Relaxed structures: Nb2PtNi

One point defect at a time was put into Nb2PtNi: Pt-on-Nb antisite; Pt vacancy. The perfect cell has 32 atoms. Its lattice was held, and the atoms relaxed.

Nb2PtNi (P4/mmm), relaxed in PBEsol:
{"group": "P4/mmm", "cell": {"a": 3.87, "c": 3.974}, "sites": [["Nb", "2e", 0, 0.5, 0.5], ["Ni", "1a", 0, 0, 0], ["Pt", "1c", 0.5, 0.5, 0]]}

Nb2PtNi (P4/mmm), relaxed in r2SCAN+rVV10:
{"group": "P4/mmm", "cell": {"a": 3.88, "c": 3.994}, "sites": [["Nb", "2e", 0, 0.5, 0.5], ["Ni", "1a", 0, 0, 0], ["Pt", "1c", 0.5, 0.5, 0]]}

A neutral Pt-on-Nb antisite in Nb2PtNi (P4/mmm), 32-atom cell, relaxed in r2SCAN:
{"group": "Fmmm", "cell": {"a": 8.011, "b": 15.568, "c": 15.568}, "sites": [["Nb", "4a", 0, 0, 0], ["Nb", "8c", 0, 0.25, 0.25], ["Nb", "8h", 0, 0.2474, 0], ["Nb", "8i", 0, 0, 0.2475], ["Nb", "16m", 0, 0.1248, 0.376], ["Nb", "16m", 0, 0.125, 0.1253], ["Ni", "16j", 0.25, 0.25, 0.1252], ["Ni", "16n", 0.2476, 0, 0.3768], ["Pt", "4b", 0, 0, 0.5], ["Pt", "16k", 0.25, 0.1249, 0.25], ["Pt", "16o", 0.2493, 0.1246, 0]]}

A neutral Pt-on-Nb antisite in Nb2PtNi (P4/mmm), 32-atom cell, relaxed in PBEsol:
{"group": "Fmmm", "cell": {"a": 7.948, "b": 15.48, "c": 15.48}, "sites": [["Nb", "4a", 0, 0, 0], ["Nb", "8c", 0, 0.25, 0.25], ["Nb", "8h", 0, 0.2477, 0], ["Nb", "8i", 0, 0, 0.2476], ["Nb", "16m", 0, 0.1248, 0.3758], ["Nb", "16m", 0, 0.1251, 0.1252], ["Ni", "16j", 0.25, 0.25, 0.1251], ["Ni", "16n", 0.2478, 0, 0.3766], ["Pt", "4b", 0, 0, 0.5], ["Pt", "16k", 0.25, 0.1249, 0.25], ["Pt", "16o", 0.2493, 0.1246, 0]]}

A neutral Pt-on-Nb antisite in Nb2PtNi (P4/mmm), 32-atom cell, relaxed in r2SCAN+rVV10:
{"group": "Fmmm", "cell": {"a": 7.988, "b": 15.519, "c": 15.519}, "sites": [["Nb", "4b", 0, 0, 0.5], ["Nb", "8c", 0, 0.25, 0.25], ["Nb", "8h", 0, 0.2475, 0.5], ["Nb", "8i", 0, 0, 0.2525], ["Nb", "16m", 0, 0.1248, 0.1241], ["Nb", "16m", 0, 0.1251, 0.3747], ["Ni", "16j", 0.25, 0.25, 0.1251], ["Ni", "16n", 0.2475, 0, 0.1232], ["Pt", "4a", 0, 0, 0], ["Pt", "16k", 0.25, 0.1249, 0.25], ["Pt", "16o", 0.2494, 0.1245, 0.5]]}

A neutral Pt vacancy in Nb2PtNi (P4/mmm), 32-atom cell, relaxed in r2SCAN:
{"group": "I4/mmm", "cell": {"a": 11.008, "c": 8.011}, "sites": [["Nb", "16k", 0.1264, 0.3736, 0.25], ["Nb", "16m", 0.1227, 0.1227, 0.2387], ["Ni", "8i", 0, 0.2575, 0], ["Ni", "8j", 0, 0.2481, 0.5], ["Pt", "2b", 0, 0, 0.5], ["Pt", "4c", 0, 0.5, 0], ["Pt", "8h", 0.2482, 0.2482, 0.5]]}

A neutral Pt vacancy in Nb2PtNi (P4/mmm), 32-atom cell, relaxed in PBEsol:
{"group": "I4/mmm", "cell": {"a": 10.946, "c": 7.948}, "sites": [["Nb", "16k", 0.1264, 0.3736, 0.25], ["Nb", "16m", 0.1225, 0.1225, 0.2378], ["Ni", "8i", 0, 0.2577, 0], ["Ni", "8j", 0, 0.248, 0.5], ["Pt", "2b", 0, 0, 0.5], ["Pt", "4c", 0, 0.5, 0], ["Pt", "8h", 0.2475, 0.2475, 0.5]]}

A neutral Pt vacancy in Nb2PtNi (P4/mmm), 32-atom cell, relaxed in r2SCAN+rVV10:
{"group": "I4/mmm", "cell": {"a": 10.974, "c": 7.988}, "sites": [["Nb", "16k", 0.1264, 0.3736, 0.25], ["Nb", "16m", 0.1225, 0.1225, 0.2379], ["Ni", "8i", 0, 0.2578, 0], ["Ni", "8j", 0, 0.2481, 0.5], ["Pt", "2b", 0, 0, 0.5], ["Pt", "4c", 0, 0.5, 0], ["Pt", "8h", 0.2478, 0.2478, 0.5]]}
